Relaxed structures: Ni5CuAl4

In Ni5CuAl4, every Ni atom was replaced by Co or Pt. Each began in the structure of Ni5CuAl4, and the atoms and the lattice relaxed within its symmetry.

Ni5CuAl4 (P4/mmm), relaxed in PBEsol (our DFT code):
{"group": "P4/mmm", "cell": {"a": 2.881, "c": 13.888}, "sites": [["Al", "2h", 0.5, 0.5, 0.102], ["Al", "2h", 0.5, 0.5, 0.3068], ["Cu", "1d", 0.5, 0.5, 0.5], ["Ni", "1a", 0, 0, 0], ["Ni", "2g", 0, 0, 0.2044], ["Ni", "2g", 0, 0, 0.4025]]}

Ni5CuAl4 (P4/mmm), relaxed in BEEF-vdW (VASP):
{"group": "P4/mmm", "cell": {"a": 2.906, "c": 14.273}, "sites": [["Al", "2h", 0.5, 0.5, 0.1013], ["Al", "2h", 0.5, 0.5, 0.3042], ["Cu", "1d", 0.5, 0.5, 0.5], ["Ni", "1a", 0, 0, 0], ["Ni", "2g", 0, 0, 0.2026], ["Ni", "2g", 0, 0, 0.3996]]}

Ni5CuAl4 (P4/mmm), relaxed in HSE06 (our DFT code):
{"group": "P4/mmm", "cell": {"a": 2.874, "c": 14.052}, "sites": [["Al", "2h", 0.5, 0.5, 0.1016], ["Al", "2h", 0.5, 0.5, 0.3055], ["Cu", "1d", 0.5, 0.5, 0.5], ["Ni", "1a", 0, 0, 0], ["Ni", "2g", 0, 0, 0.2046], ["Ni", "2g", 0, 0, 0.3995]]}

Co5CuAl4 (P4/mmm), spin-polarized, relaxed in PBEsol (our DFT code):
{"group": "P4/mmm", "cell": {"a": 2.823, "c": 13.997}, "sites": [["Al", "2h", 0.5, 0.5, 0.1012], ["Al", "2h", 0.5, 0.5, 0.3045], ["Co", "1a", 0, 0, 0], ["Co", "2g", 0, 0, 0.2008], ["Co", "2g", 0, 0, 0.4016], ["Cu", "1d", 0.5, 0.5, 0.5]]}

Pt5CuAl4 (P4/mmm), relaxed in BEEF-vdW (VASP):
{"group": "P4/mmm", "cell": {"a": 3.213, "c": 14.218}, "sites": [["Al", "2h", 0.5, 0.5, 0.1017], ["Al", "2h", 0.5, 0.5, 0.308], ["Cu", "1d", 0.5, 0.5, 0.5], ["Pt", "1a", 0, 0, 0], ["Pt", "2g", 0, 0, 0.1995], ["Pt", "2g", 0, 0, 0.3987]]}

Pt5CuAl4 (P4/mmm), relaxed in HSE06 (our DFT code):
{"group": "P4/mmm", "cell": {"a": 3.174, "c": 14.07}, "sites": [["Al", "2h", 0.5, 0.5, 0.102], ["Al", "2h", 0.5, 0.5, 0.3093], ["Cu", "1d", 0.5, 0.5, 0.5], ["Pt", "1a", 0, 0, 0], ["Pt", "2g", 0, 0, 0.1996], ["Pt", "2g", 0, 0, 0.3988]]}

Pt5CuAl4 (P4/mmm), held on the lattice of Ni5CuAl4, relaxed in r2SCAN (our DFT code):
{"group": "P4/mmm", "cell": {"a": 2.878, "c": 13.951}, "sites": [["Al", "2h", 0.5, 0.5, 0.102], ["Al", "2h", 0.5, 0.5, 0.306], ["Cu", "1d", 0.5, 0.5, 0.5], ["Pt", "1a", 0, 0, 0], ["Pt", "2g", 0, 0, 0.2031], ["Pt", "2g", 0, 0, 0.4009]]}

Pt5CuAl4 (P4/mmm), held on the lattice of Ni5CuAl4, relaxed in PBEsol (our DFT code):
{"group": "P4/mmm", "cell": {"a": 2.881, "c": 13.889}, "sites": [["Al", "2h", 0.5, 0.5, 0.102], ["Al", "2h", 0.5, 0.5, 0.3063], ["Cu", "1d", 0.5, 0.5, 0.5], ["Pt", "1a", 0, 0, 0], ["Pt", "2g", 0, 0, 0.2031], ["Pt", "2g", 0, 0, 0.4011]]}

Pt5CuAl4 (P4/mmm), held on the lattice of Ni5CuAl4, relaxed in HSE06 (our DFT code):
{"group": "P4/mmm", "cell": {"a": 2.874, "c": 14.052}, "sites": [["Al", "2h", 0.5, 0.5, 0.1019], ["Al", "2h", 0.5, 0.5, 0.3064], ["Cu", "1d", 0.5, 0.5, 0.5], ["Pt", "1a", 0, 0, 0], ["Pt", "2g", 0, 0, 0.2042], ["Pt", "2g", 0, 0, 0.4008]]}
